Tetragonal MgCdSi2Sb4 from first principles

This crystal was built from MgCdSi2As4 (I-4) by replacing As by Sb.

How was it computed?
HSE06: hybrid DFT (our DFT code), gave the structure
r2SCAN: meta-GGA DFT (our DFT code), relaxed for itself
AM05+SOC: plane-wave DFT (VASP), at the HSE06 geometry
PET-OMAD-S: machine-learned potential, relaxed for itself

Computing times, on virtual CPUs of a shared AMD EPYC server
Method | k-points | One run
HSE06 (our DFT code) | 3×3×3 | 1.9 min on 1 CPU
r2SCAN (our DFT code) | 6×6×6 | 85 s on 1 CPU
AM05+SOC (VASP) | 6×6×6 | not given
r2SCAN+rVV10 (VASP) | 6×6×6 | not given
mBEEF (VASP) | 6×6×6 | not given
Hartree-Fock (our DFT code) | 3×3×3 | 2.7 min on 1 CPU
PET-OMAD-S | n/a | under 1 s on 1 CPU
One run is the wall time to compute the 8-atom cell from scratch, at fixed geometry with those k-points, plus any analysis of its bands, orbitals and charges, which differs between methods. Semilocal runs correct the energies, forces and stresses of HSE06 (our DFT code) and Hartree-Fock (our DFT code) for a coarse k-mesh, and a single run's time leaves them out.

The HSE06 k-mesh is coarse, which can put its gap about 0.05 eV off.

Where are the atoms?
The crystal is tetragonal (I-4). Its primitive cell in extended XYZ format, in Å:
8
Lattice="0 5.9694 -4.4943 0 5.9694 4.4943 4.4943 -5.9694 0" pbc="T T T"
Mg 0 0 0
Si 0 5.969 0
Si 2.247 2.985 -2.247
Sb 0.145 7.451 2.114
Sb 2.38 -1.482 0.145
Sb 4.349 1.482 -2.114
Sb 2.114 4.488 -0.145
Cd 2.247 2.985 2.247

Mg has 4 Sb at 2.81 Å; Cd has 4 Sb at 2.83 Å; Si has 4 Sb at 2.59 Å.

What is known of its stability?
At 0 K, HSE06 finds no imaginary vibration at the zone centre.

What does the calculation predict?
Property | Method and value
Band gap (eV) | HSE06 gives 1.30, r2SCAN gives 0.98, AM05+SOC gives 0.45
Formation energy (eV/atom) | HSE06 gives −0.060, r2SCAN gives −0.054, PET-OMAD-S gives 0.029
Volume per atom (Å³) | HSE06 gives 30.14, r2SCAN gives 30.26, PET-OMAD-S gives 29.77
Bulk modulus (GPa) | PET-OMAD-S gives 47
Harmonic-mean hole mass (m_e) | r2SCAN gives 0.16
Shear modulus (GPa) | PET-OMAD-S gives 18
Debye temperature from elasticity (K) | PET-OMAD-S gives 211

In HSE06 the gap is nearly direct. Hartree-Fock typically makes a semiconductor's gap 5.9 eV too wide. Hartree-Fock in our DFT code disagrees on the band gap, giving 6.22 eV.